Relaxed structures: GaAl2N3

The Al and Ga atoms of GaAl2N3 were arranged in different patterns on the sites that they share. All patterns used one cell of 12 atoms with 6 of these sites, and the atoms and the lattice relaxed.

GaAl2N3 (Cm), Cm order with 44% unlike pairs, relaxed in PBE:
{"group": "Cm", "cell": {"a": 11.576, "b": 3.158, "c": 7.477, "beta": 104.82}, "sites": [["Al", "2a", 0.0548, 0, 0.6018], ["Al", "2a", 0.2789, 0.5, 0.5462], ["Al", "2a", 0.3885, 0, 0.2704], ["Al", "2a", 0.4444, 0, 0.8771], ["Ga", "2a", 0.1096, 0, 0.2156], ["Ga", "2a", 0.2232, 0.5, 0.9339], ["N", "2a", 0.0926, 0.5, 0.0574], ["N", "2a", 0.1497, 0.5, 0.6649], ["N", "2a", 0.2654, 0, 0.3992], ["N", "2a", 0.3236, 0, 0.0095], ["N", "2a", 0.4293, 0.5, 0.7284], ["N", "2a", 0.4803, 0.5, 0.3439]]}
